Relaxed structures: WMoAl10

In WMoAl10, one Al atom in 30 (site 3 of 5) was replaced by Zn or Sn. All runs used one cell of 36 atoms, in which the atoms and the lattice relaxed.

Zn substituting for Al (site 3 of 5) in WMoAl10 (P312), 1 in 30, relaxed in PBE (GPAW):
{"group": "R32", "cell": {"a": 8.514, "c": 26.629}, "sites": [["Al", "6c", 0, 0, 0.1667], ["Al", "9d", 0, 0.3343, 0], ["Al", "9d", 0, 0.6661, 0], ["Al", "9e", 0, 0.3299, 0.5], ["Al", "18f", 0.1068, 0.8876, 0.4177], ["Al", "18f", 0.1081, 0.8873, 0.0835], ["Al", "18f", 0.1098, 0.8892, 0.7501], ["Mo", "9e", 0, 0.6608, 0.5], ["W", "3a", 0, 0, 0], ["W", "6c", 0, 0, 0.3336], ["Zn", "3b", 0, 0, 0.5]]}

Sn substituting for Al (site 3 of 5) in WMoAl10 (P312), 1 in 30, relaxed in PBE (GPAW):
{"group": "R32", "cell": {"a": 8.564, "c": 26.736}, "sites": [["Al", "6c", 0, 0, 0.3332], ["Al", "9d", 0, 0.3411, 0], ["Al", "9e", 0, 0.3306, 0.5], ["Al", "9e", 0, 0.6691, 0.5], ["Al", "18f", 0.1066, 0.8868, 0.2501], ["Al", "18f", 0.1067, 0.8868, 0.5837], ["Al", "18f", 0.1073, 0.5564, 0.5813], ["Mo", "9d", 0, 0.6643, 0], ["Sn", "3a", 0, 0, 0], ["W", "3b", 0, 0, 0.5], ["W", "6c", 0, 0, 0.167]]}
